Relaxed structures: ZrGe

Films of ZrGe with (001) faces were cut to different thicknesses. Each has the bulk's composition, and bare surfaces. The in-plane lattice was held at the bulk's, and all atoms relaxed.

ZrGe (Fm-3m), relaxed in PBEsol (Quantum ESPRESSO):
{"group": "Fm-3m", "cell": {"a": 5.412}, "sites": [["Ge", "4b", 0, 0, 0.5], ["Zr", "4a", 0, 0, 0]]}

The (001) surface of ZrGe (Fm-3m), 5.4 Å film, relaxed in PBEsol (Quantum ESPRESSO):
4
Lattice="3.8272 0 0 0 3.8272 0 0 0 15.7048" pbc="T T F"
Ge 0 0 6.277
Zr 1.914 1.914 6.679
Zr 0 0 9.025
Ge 1.914 1.914 9.428

The (001) surface of ZrGe (Fm-3m), 10.8 Å film, relaxed in PBEsol (Quantum ESPRESSO):
8
Lattice="3.8272 0 0 0 3.8272 0 0 0 21.1143" pbc="T T F"
Ge 0 0 6.305
Zr 1.914 1.914 6.645
Zr 0 0 9.162
Ge 1.914 1.914 9.275
Ge 0 0 11.84
Zr 1.914 1.914 11.952
Zr 0 0 14.469
Ge 1.914 1.914 14.81

The (001) surface of ZrGe (Fm-3m), 16.2 Å film, relaxed in PBEsol (Quantum ESPRESSO):
12
Lattice="3.8272 0 0 0 3.8272 0 0 0 26.5238" pbc="T T F"
Ge 0 0 6.312
Zr 1.914 1.914 6.627
Zr 0 0 9.179
Ge 1.914 1.914 9.249
Ge 0 0 11.866
Zr 1.914 1.914 11.945
Zr 0 0 14.579
Ge 1.914 1.914 14.658
Ge 0 0 17.275
Zr 1.914 1.914 17.345
Zr 0 0 19.897
Ge 1.914 1.914 20.211

The (001) surface of ZrGe (Fm-3m), 21.6 Å film, relaxed in PBEsol (Quantum ESPRESSO):
16
Lattice="3.8272 0 0 0 3.8272 0 0 0 31.9333" pbc="T T F"
Ge 0 0 6.316
Zr 1.914 1.914 6.624
Zr 0 0 9.182
Ge 1.914 1.914 9.244
Ge 0 0 11.874
Zr 1.914 1.914 11.937
Zr 0 0 14.594
Ge 1.914 1.914 14.636
Ge 0 0 17.297
Zr 1.914 1.914 17.339
Zr 0 0 19.996
Ge 1.914 1.914 20.059
Ge 0 0 22.689
Zr 1.914 1.914 22.751
Zr 0 0 25.309
Ge 1.914 1.914 25.617
